Crystal record: KZrO3 (C2/m)

This crystal was modelled from KHfO3 (C2/m) by replacing Hf by Zr.

Structure relaxed by HSE06 in our DFT code. Also run on that structure: r2SCAN+rVV10 (VASP). Relaxed separately: r2SCAN (our DFT code) and the machine-learned potential MACE-MPA-0+D3(BJ).

Computing times, on virtual CPUs of a shared AMD EPYC server
Method | k-points | One run
HSE06 (our DFT code) | 7×7×4 | 50 s on 4 CPUs
r2SCAN (our DFT code) | 7×7×4 | 56 s on 1 CPU
r2SCAN+rVV10 (VASP) | 7×7×4 | not given
TASK (VASP) | 7×7×4 | not given
RS-DDH (our DFT code) | 4×4×2 | 35 s on 1 CPU
HSE06+BSE (VASP) | 6×6×4 | not given
MACE-MPA-0+D3(BJ) | n/a | under 1 s on 1 CPU
One run is the wall time to compute the 10-atom cell from scratch, at fixed geometry with those k-points, plus any analysis of its bands, orbitals and charges, which differs between methods. One run of RS-DDH (our DFT code) leaves out the run for its permittivity. The time of a method with +BSE in its name includes its semilocal bands and screening, but not the run whose gap it borrows.

data_KZrO3
_symmetry_space_group_name_H-M 'C2/m'
_symmetry_Int_Tables_number 12
_cell_length_a 11.145
_cell_length_b 4.132
_cell_length_c 7.224
_cell_angle_alpha 90
_cell_angle_beta 119.64
_cell_angle_gamma 90
loop_
_atom_site_label
_atom_site_fract_x
_atom_site_fract_y
_atom_site_fract_z
O1 0.8383 0 0.0593
O2 0.5985 0 0.195
O3 0.4383 0 0.3987
K1 0.1328 0 0.4586
Zr1 0.3846 0 0.0677

K has 7 O at 2.60 to 2.87 Å; Zr has 6 O at 2.00 to 2.18 Å.

Band gap (eV): HSE06 gives 4.88, r2SCAN gives 3.76, r2SCAN+rVV10 gives 3.73
Formation energy (eV/atom): HSE06 gives −2.579, r2SCAN gives −2.730, MACE-MPA-0+D3(BJ) gives −2.668
Volume per atom (Å³): HSE06 gives 14.46, r2SCAN gives 14.49, MACE-MPA-0+D3(BJ) gives 14.84
Bulk modulus (GPa): HSE06 gives 108, r2SCAN gives 107, MACE-MPA-0+D3(BJ) gives 98
Harmonic-mean electron mass (m_e): r2SCAN gives 1.084
Shear modulus (GPa): HSE06 gives 45, r2SCAN gives 45, MACE-MPA-0+D3(BJ) gives 40

In HSE06 the gap is indirect. Excitons were added by the Bethe-Salpeter equation (HSE06+BSE, in VASP), on PBEsol bands moved rigidly to the gap of HSE06. In tests, such excitons' binding energies lay up to 35% above those of published calculations. The ions are held still. In a polar crystal their screening weakens the real binding, at times severalfold if it is well under 1 eV. The equation's k-mesh and limited bands can put its refractive index 5% off, or 10% near the absorption edge. HSE06's gap is often 1 to 3 eV too narrow in a wide-gap crystal, and about 1 eV in a thin film, which puts the excitons too low by as much, and an index up to 15% too high. In HSE06+BSE, the lowest direct exciton's binding energy is 1.76 eV, the lowest bright exciton's energy is 3.67 eV and the mean refractive index at 589 nm is 2.03. The binding energy counts from the smallest direct gap, and that exciton is dark or weak.

At 0 K, PBEsol in our DFT code finds no imaginary vibration at the zone centre.